Cubic Ca2NdRuO6 from first principles

Ca2NdRuO6 was modelled from Ba2NdRuO6 (Fm-3m) by replacing Ba by Ca.

Method
We optimised the atoms and lattice with plane-wave PBEsol in VASP, keeping the symmetry. For comparison we relaxed it with the machine-learned potential SevenNet-l3i5.

Computing times, on virtual CPUs of a shared AMD EPYC server
Method | k-points | One run
PBEsol (VASP) | 7×7×7 | not given
r2SCAN (VASP) | 7×7×7 | not given
SevenNet-l3i5 | n/a | under 1 s on 1 CPU
PBEsol+DMFT (w2dynamics) | 10×10×10 | 10 min on 8 CPUs
One run is the wall time to compute the 10-atom cell from scratch, at fixed geometry with those k-points, plus any analysis of its bands, orbitals and charges, which differs between methods. DMFT's k-points and times are for primitive cells, which can have fewer atoms, and one run covers its bands and all the iterations of its loop.

A machine-learned potential finds that this structure, once disturbed, distorts and gains at least 200 meV per atom. Under PBEsol, the cell relaxed in another spin state than its last run found. The relaxed state has a net moment of 0.8 μB per cell, against 0.3, and lies 0.051 eV per cell lower. The last PBEsol run on this cell left a force of 0.17 eV/Å and a stress of 1.2 GPa, so it isn't at rest in the electronic state that this run found. PBEsol often misses the gap of magnetic compounds like this one. PBEsol: Without U the 4f levels lie too near the Fermi level. Bulk Ca2NdRuO6 was computed with parallel spins. At its relaxed geometry under PBEsol, one antiparallel start ends about 35 meV per magnetic atom higher, and no other order was tried. A review of the runs doubts the formation energy from r2SCAN (VASP), as the run may have ended in a false, metastable or unconverged electronic or spin state.

Properties
Property | Method and value
Formation energy (eV/atom) | SevenNet-l3i5 gives −2.130
Volume per atom (Å³) | SevenNet-l3i5 gives 14.91

LDA+U in our DFT code has no result, as its electronic state failed the program's own checks. r2SCAN in our DFT code has no result, as its electronic state failed the program's own checks. Dynamical mean-field theory (PBEsol+DMFT in w2dynamics; U = 4.8 eV and J = 0.62 eV on Ru d; a static U of 8 eV on O p; no 4f states) describes the paramagnet at 600 K. Such results depend on U and J, and a gap is typically 0.6 eV off. The paramagnet is an insulator, whose states are 56% Ru d just below the gap and 74% just above. It has a gap of about 1.4 eV and unscreened d moments of up to 2.4 μB.

Stability
At 0 K, PBEsol in our DFT code finds it unstable, with imaginary vibration at the zone centre (down to 217i cm⁻¹).

Structure
The crystal is cubic (Fm-3m). Its primitive cell in POSCAR format:
Ca2NdRuO6
1.0
0 4.0685 4.0685
4.0685 0 4.0685
4.0685 4.0685 0
O Ru Ca Nd
6 1 2 1
Direct
0.737 0.263 0.263
0.263 0.737 0.737
0.263 0.737 0.263
0.737 0.263 0.737
0.263 0.263 0.737
0.737 0.737 0.263
0.5 0.5 0.5
0.25 0.25 0.25
0.75 0.75 0.75
0 0 0